Relaxed structures: BeCd3Zn2S6

In BeCd3Zn2S6, one Cd atom in 9 (site 1 of 3) was replaced by Al, Ag or Bi. All runs used one cell of 36 atoms, in which the atoms and the lattice relaxed.

Al substituting for Cd (site 1 of 3) in BeCd3Zn2S6 (P3m1), 1 in 9, relaxed in r2SCAN (VASP):
{"group": "P31m", "cell": {"a": 6.738, "c": 19.613}, "sites": [["Al", "1a", 0, 0, 0.6659], ["Be", "3c", 0, 0.337, 0.0061], ["Cd", "1a", 0, 0, 0.3196], ["Cd", "2b", "1/3", "2/3", 0.3251], ["Cd", "2b", "1/3", "2/3", 0.6602], ["Cd", "3c", 0, 0.6709, 0.8446], ["S", "1a", 0, 0, 0.1924], ["S", "1a", 0, 0, 0.5477], ["S", "2b", "1/3", "2/3", 0.1959], ["S", "2b", "1/3", "2/3", 0.5326], ["S", "3c", 0, 0.3275, 0.3798], ["S", "3c", 0, 0.3368, 0.8996], ["S", "3c", 0, 0.6655, 0.0368], ["S", "3c", 0, 0.6933, 0.7124], ["Zn", "3c", 0, 0.3315, 0.4971], ["Zn", "3c", 0, 0.6637, 0.1559]]}

Al substituting for Cd (site 1 of 3) in BeCd3Zn2S6 (P3m1), 1 in 9, relaxed in PBEsol (VASP):
{"group": "P31m", "cell": {"a": 6.691, "c": 19.466}, "sites": [["Al", "1a", 0, 0, 0.6658], ["Be", "3c", 0, 0.3359, 0.0066], ["Cd", "1a", 0, 0, 0.32], ["Cd", "2b", "1/3", "2/3", 0.3246], ["Cd", "2b", "1/3", "2/3", 0.6606], ["Cd", "3c", 0, 0.6717, 0.8446], ["S", "1a", 0, 0, 0.1927], ["S", "1a", 0, 0, 0.5465], ["S", "2b", "1/3", "2/3", 0.1956], ["S", "2b", "1/3", "2/3", 0.533], ["S", "3c", 0, 0.3283, 0.3794], ["S", "3c", 0, 0.3374, 0.8994], ["S", "3c", 0, 0.6661, 0.0363], ["S", "3c", 0, 0.6908, 0.7132], ["Zn", "3c", 0, 0.3319, 0.4971], ["Zn", "3c", 0, 0.6646, 0.1558]]}

Ag substituting for Cd (site 1 of 3) in BeCd3Zn2S6 (P3m1), 1 in 9, relaxed in r2SCAN (VASP):
{"group": "P31m", "cell": {"a": 6.71, "c": 19.693}, "sites": [["Ag", "1a", 0, 0, 0.6581], ["Be", "3c", 0, 0.3326, 0.0063], ["Cd", "1a", 0, 0, 0.3237], ["Cd", "2b", "1/3", "2/3", 0.322], ["Cd", "2b", "1/3", "2/3", 0.663], ["Cd", "3c", 0, 0.6658, 0.8446], ["S", "1a", 0, 0, 0.1954], ["S", "1a", 0, 0, 0.5336], ["S", "2b", "1/3", "2/3", 0.1942], ["S", "2b", "1/3", "2/3", 0.5351], ["S", "3c", 0, 0.3328, 0.9008], ["S", "3c", 0, 0.335, 0.3783], ["S", "3c", 0, 0.6671, 0.0373], ["S", "3c", 0, 0.6747, 0.7181], ["Zn", "3c", 0, 0.3304, 0.4962], ["Zn", "3c", 0, 0.6679, 0.1553]]}

Ag substituting for Cd (site 1 of 3) in BeCd3Zn2S6 (P3m1), 1 in 9, relaxed in PBEsol (VASP):
{"group": "P31m", "cell": {"a": 6.661, "c": 19.527}, "sites": [["Ag", "1a", 0, 0, 0.658], ["Be", "3c", 0, 0.3334, 0.0067], ["Cd", "1a", 0, 0, 0.3234], ["Cd", "2b", "1/3", "2/3", 0.3221], ["Cd", "2b", "1/3", "2/3", 0.6636], ["Cd", "3c", 0, 0.6657, 0.8442], ["S", "1a", 0, 0, 0.1952], ["S", "1a", 0, 0, 0.5343], ["S", "2b", "1/3", "2/3", 0.1944], ["S", "2b", "1/3", "2/3", 0.5356], ["S", "3c", 0, 0.3328, 0.9005], ["S", "3c", 0, 0.3347, 0.3783], ["S", "3c", 0, 0.6668, 0.0367], ["S", "3c", 0, 0.6767, 0.7177], ["Zn", "3c", 0, 0.331, 0.4966], ["Zn", "3c", 0, 0.6673, 0.1553]]}

Bi substituting for Cd (site 1 of 3) in BeCd3Zn2S6 (P3m1), 1 in 9, spin-polarized, relaxed in r2SCAN (VASP):
{"group": "P31m", "cell": {"a": 6.731, "c": 20.01}, "sites": [["Be", "3c", 0, 0.329, 0.009], ["Bi", "1a", 0, 0, 0.6494], ["Cd", "1a", 0, 0, 0.326], ["Cd", "2b", "1/3", "2/3", 0.3169], ["Cd", "2b", "1/3", "2/3", 0.6638], ["Cd", "3c", 0, 0.6629, 0.8511], ["S", "1a", 0, 0, 0.1977], ["S", "1a", 0, 0, 0.5115], ["S", "2b", "1/3", "2/3", 0.1921], ["S", "2b", "1/3", "2/3", 0.5352], ["S", "3c", 0, 0.3304, 0.9053], ["S", "3c", 0, 0.3426, 0.3743], ["S", "3c", 0, 0.6613, 0.7251], ["S", "3c", 0, 0.6686, 0.0395], ["Zn", "3c", 0, 0.3441, 0.4899], ["Zn", "3c", 0, 0.6708, 0.1556]]}

Bi substituting for Cd (site 1 of 3) in BeCd3Zn2S6 (P3m1), 1 in 9, spin-polarized, relaxed in PBEsol (VASP):
{"group": "P31m", "cell": {"a": 6.687, "c": 19.852}, "sites": [["Be", "3c", 0, 0.3311, 0.0096], ["Bi", "1a", 0, 0, 0.6525], ["Cd", "1a", 0, 0, 0.325], ["Cd", "2b", "1/3", "2/3", 0.3173], ["Cd", "2b", "1/3", "2/3", 0.6623], ["Cd", "3c", 0, 0.6631, 0.8511], ["S", "1a", 0, 0, 0.1971], ["S", "1a", 0, 0, 0.5137], ["S", "2b", "1/3", "2/3", 0.1924], ["S", "2b", "1/3", "2/3", 0.5347], ["S", "3c", 0, 0.3306, 0.9049], ["S", "3c", 0, 0.3411, 0.3742], ["S", "3c", 0, 0.6585, 0.7248], ["S", "3c", 0, 0.6677, 0.0389], ["Zn", "3c", 0, 0.3425, 0.4902], ["Zn", "3c", 0, 0.6701, 0.1558]]}
